Relaxed structures: SbNbSe4

The amount of Pb in a sheet of strained SbNbSe4 was varied, by putting it in place of one Sb atom in cells of 36 and 24 atoms. In each cell the atoms relaxed at a fixed lattice.

A sheet of SbNbSe4, under +3% of biaxial strain in its plane, relaxed in PBE (GPAW):
6
Lattice="7.0348 0 0 0 3.8401 0 0 0 16.1505" pbc="T T F"
Se 2.422 0 6.598
Se 5.626 1.92 6.563
Sb 0 0 8.075
Nb 3.517 1.92 8.075
Se 4.613 0 9.552
Se 1.409 1.92 9.588

Pb substituting for Sb in a sheet of SbNbSe4, under +3% of biaxial strain in its plane, 16.7% Pb, relaxed in PBE (GPAW):
36
Lattice="-7.0348 11.5204 0 -7.0348 -11.5204 0 0 0 16.1505" pbc="T T F"
Se -1.501 -2.021 6.443
Se -1.501 2.021 6.443
Se -4.672 0 6.533
Se -8.436 -5.761 6.558
Se -4.66 -3.889 6.589
Se -11.619 -3.799 6.63
Se -8.419 -1.936 6.603
Se -11.439 0 6.619
Se -8.419 1.936 6.603
Se -11.619 3.799 6.63
Se -4.66 3.889 6.589
Se -8.436 5.761 6.558
Nb -3.473 -1.896 7.926
Nb -3.473 1.896 7.926
Sb -7.035 -7.594 8.075
Nb -3.517 -5.76 8.075
Sb -7.035 -3.776 8.075
Sb -7.035 0 8.075
Pb 0 0 8.075
Sb -7.035 3.776 8.075
Nb -3.517 5.76 8.075
Sb -7.035 7.594 8.075
Nb -10.596 -1.896 8.224
Nb -10.596 1.896 8.224
Se -2.45 -3.799 9.52
Se -5.651 -1.936 9.547
Se -2.631 0 9.531
Se -5.651 1.936 9.547
Se -2.45 3.799 9.52
Se -5.634 -5.761 9.592
Se -9.41 -3.889 9.562
Se -9.398 0 9.617
Se -9.41 3.889 9.562
Se -5.634 5.761 9.592
Se -12.569 -2.021 9.707
Se -12.569 2.021 9.707

Pb substituting for Sb in a sheet of SbNbSe4, under +3% of biaxial strain in its plane, 25% Pb, relaxed in PBE (GPAW):
24
Lattice="-7.0348 7.6803 0 -7.0348 -7.6803 0 0 0 16.1505" pbc="T T F"
Se -8.588 -5.704 6.408
Se -8.588 5.704 6.408
Se -4.627 -3.952 6.622
Se -8.363 -1.945 6.609
Se -11.421 0 6.6
Se -4.693 0 6.559
Se -8.363 1.945 6.609
Se -4.627 3.952 6.622
Nb -3.453 -1.905 7.941
Nb -3.453 1.905 7.941
Sb -7.035 -3.781 8.075
Sb -7.035 0 8.075
Pb 0 0 8.075
Sb -7.035 3.781 8.075
Nb -10.617 -1.905 8.209
Nb -10.617 1.905 8.209
Se -9.443 -3.952 9.528
Se -5.706 -1.945 9.542
Se -5.706 1.945 9.542
Se -9.443 3.952 9.528
Se -9.377 0 9.591
Se -2.649 0 9.55
Se -5.482 -5.704 9.743
Se -5.482 5.704 9.743
